Relaxed structures: BaAg2HfSe4

Films of BaAg2HfSe4 with (001) faces were cut to different thicknesses. Each has the bulk's composition, and bare surfaces. Indices refer to the conventional cell of the ordered crystal (I222). The in-plane lattice was held at the bulk's, and all atoms relaxed.

BaAg2HfSe4 (I222), relaxed in HSE06 (VASP):
{"group": "I222", "cell": {"a": 6.894, "b": 7.758, "c": 8.583}, "sites": [["Ag", "4i", 0, 0, 0.3284], ["Ba", "2b", 0, 0.5, 0.5], ["Hf", "2d", 0, 0.5, 0], ["Se", "8k", 0.1999, 0.3067, 0.8281]]}

The (001) surface of BaAg2HfSe4 (I222), 4.2 Å film, relaxed in HSE06 (VASP):
8
Lattice="6.8932 0 0 0 7.7594 0 0 0 15.9828" pbc="T T F"
Ag 0 0 6.557
Se 1.974 1.571 6.639
Se 4.919 6.188 6.639
Hf 3.447 0 7.991
Ba 0 3.88 7.991
Se 4.919 1.571 9.344
Se 1.974 6.188 9.344
Ag 0 0 9.426

The (001) surface of BaAg2HfSe4 (I222), 4.2 Å film, relaxed in PBEsol (VASP):
8
Lattice="6.6988 0 0 0 7.5706 0 0 0 15.9828" pbc="T T F"
Ag 0 0 6.619
Se 1.931 1.565 6.585
Se 4.768 6.006 6.585
Hf 3.349 0 7.991
Ba 0 3.785 7.991
Ag 0 0 9.364
Se 4.768 1.565 9.398
Se 1.931 6.006 9.398

The (001) surface of BaAg2HfSe4 (I222), 4.2 Å film, relaxed in r2SCAN (VASP):
8
Lattice="6.8811 0 0 0 7.6819 0 0 0 15.9828" pbc="T T F"
Ag 0 0 6.594
Se 1.978 1.559 6.612
Se 4.903 6.123 6.612
Hf 3.441 0 7.991
Ba 0 3.841 7.991
Ag 0 0 9.389
Se 4.903 1.559 9.371
Se 1.978 6.123 9.371

The (001) surface of BaAg2HfSe4 (I222), 8.5 Å film, relaxed in HSE06 (VASP):
16
Lattice="6.8932 0 0 0 7.7594 0 0 0 20.2268" pbc="T T F"
Se 1.938 1.586 6.496
Se 4.955 6.173 6.496
Ag 0 0 6.566
Hf 3.447 0 7.757
Ba 0 3.88 8.201
Se 4.788 1.497 9.294
Se 2.105 6.262 9.294
Ag 0 0 9.521
Ag 3.447 3.88 10.706
Se 1.342 2.382 10.933
Se 5.551 5.377 10.933
Ba 3.447 0 12.026
Hf 0 3.88 12.47
Se 5.385 2.294 13.731
Ag 3.447 3.88 13.66
Se 1.508 5.466 13.731

The (001) surface of BaAg2HfSe4 (I222), 8.5 Å film, relaxed in PBEsol (VASP):
16
Lattice="6.6988 0 0 0 7.5706 0 0 0 20.2268" pbc="T T F"
Se 1.873 1.571 6.486
Se 4.826 6 6.486
Ag 0 0 6.916
Hf 3.349 0 7.787
Ba 0 3.785 8.163
Se 4.652 1.524 9.329
Se 2.047 6.047 9.329
Ag 0 0 9.726
Ag 3.349 3.785 10.501
Se 1.303 2.261 10.898
Se 5.396 5.309 10.898
Ba 3.349 0 12.063
Hf 0 3.785 12.44
Ag 3.349 3.785 13.31
Se 5.222 2.214 13.74
Se 1.476 5.356 13.74

The (001) surface of BaAg2HfSe4 (I222), 8.5 Å film, relaxed in r2SCAN (VASP):
16
Lattice="6.8811 0 0 0 7.6819 0 0 0 20.2268" pbc="T T F"
Se 1.935 1.571 6.487
Se 4.947 6.111 6.487
Ag 0 0 6.743
Hf 3.441 0 7.77
Ba 0 3.841 8.158
Se 4.777 1.509 9.305
Se 2.104 6.173 9.305
Ag 0 0 9.611
Ag 3.441 3.841 10.616
Se 1.336 2.332 10.922
Se 5.545 5.35 10.922
Ba 3.441 0 12.068
Hf 0 3.841 12.457
Ag 3.441 3.841 13.484
Se 5.375 2.27 13.739
Se 1.506 5.412 13.739

The (001) surface of BaAg2HfSe4 (I222), 12.7 Å film, relaxed in HSE06 (VASP):
24
Lattice="6.8932 0 0 0 7.7594 0 0 0 24.4707" pbc="T T F"
Ag 0 0 6.5
Se 1.955 1.563 6.485
Se 4.938 6.197 6.485
Hf 3.447 0 7.802
Ba 0 3.88 8.084
Se 4.8 1.502 9.323
Se 2.093 6.257 9.323
Ag 0 0 9.417
Ag 3.447 3.88 10.735
Se 1.378 2.368 10.783
Se 5.515 5.392 10.783
Ba 3.447 0 12.235
Hf 0 3.88 12.235
Se 5.515 2.368 13.688
Ag 3.447 3.88 13.736
Se 1.378 5.392 13.688
Ag 0 0 15.054
Se 2.093 1.502 15.147
Se 4.8 6.257 15.147
Ba 0 3.88 16.387
Hf 3.447 0 16.668
Ag 0 0 17.97
Se 4.938 1.563 17.985
Se 1.955 6.197 17.985

The (001) surface of BaAg2HfSe4 (I222), 12.7 Å film, relaxed in PBEsol (VASP):
24
Lattice="6.6988 0 0 0 7.5706 0 0 0 24.4707" pbc="T T F"
Se 1.908 1.555 6.497
Se 4.79 6.015 6.497
Ag 0 0 6.734
Hf 3.349 0 7.868
Ba 0 3.785 8.093
Se 4.66 1.528 9.4
Se 2.039 6.042 9.4
Ag 0 0 9.511
Se 1.332 2.248 10.763
Ag 3.349 3.785 10.829
Se 5.366 5.322 10.763
Ba 3.349 0 12.235
Hf 0 3.785 12.235
Ag 3.349 3.785 13.642
Se 5.366 2.248 13.708
Se 1.332 5.322 13.708
Ag 0 0 14.96
Se 2.039 1.528 15.071
Se 4.66 6.042 15.071
Ba 0 3.785 16.378
Hf 3.349 0 16.603
Ag 0 0 17.736
Se 4.79 1.555 17.973
Se 1.908 6.015 17.973

The (001) surface of BaAg2HfSe4 (I222), 12.7 Å film, relaxed in r2SCAN (VASP):
24
Lattice="6.8811 0 0 0 7.6819 0 0 0 24.4707" pbc="T T F"
Se 1.957 1.551 6.464
Se 4.924 6.131 6.464
Ag 0 0 6.617
Hf 3.441 0 7.804
Ba 0 3.841 8.05
Se 4.791 1.51 9.329
Se 2.091 6.172 9.329
Ag 0 0 9.452
Se 1.373 2.323 10.777
Ag 3.441 3.841 10.79
Se 5.508 5.359 10.777
Ba 3.441 0 12.235
Hf 0 3.841 12.235
Se 5.508 2.323 13.694
Ag 3.441 3.841 13.681
Se 1.373 5.359 13.694
Ag 0 0 15.019
Se 2.091 1.51 15.142
Se 4.791 6.172 15.142
Ba 0 3.841 16.421
Hf 3.441 0 16.666
Ag 0 0 17.854
Se 4.924 1.551 18.007
Se 1.957 6.131 18.007
